Relaxed structures: MnSe

In MnSe, every Mn atom was replaced by Fe, Ni or Cd. Each began in the structure of MnSe, and the atoms and the lattice relaxed within its symmetry.

FeSe (P63/mmc), spin-polarized, unstable to distortion according to a learned potential, relaxed in PBE:
{"group": "P6_3/mmc", "cell": {"a": 3.642, "c": 5.904}, "sites": [["Fe", "2a", 0, 0, 0], ["Se", "2c", "1/3", "2/3", 0.25]]}

CdSe (P63/mmc), relaxed in PBE:
{"group": "P6_3/mmc", "cell": {"a": 4.063, "c": 6.697}, "sites": [["Cd", "2a", 0, 0, 0], ["Se", "2c", "1/3", "2/3", 0.25]]}

FeSe (P63/mmc), held on the lattice of MnSe, spin-polarized, relaxed in PBE:
{"group": "P6_3/mmc", "cell": {"a": 3.787, "c": 6.171}, "sites": [["Fe", "2a", 0, 0, 0], ["Se", "2c", "1/3", "2/3", 0.25]]}
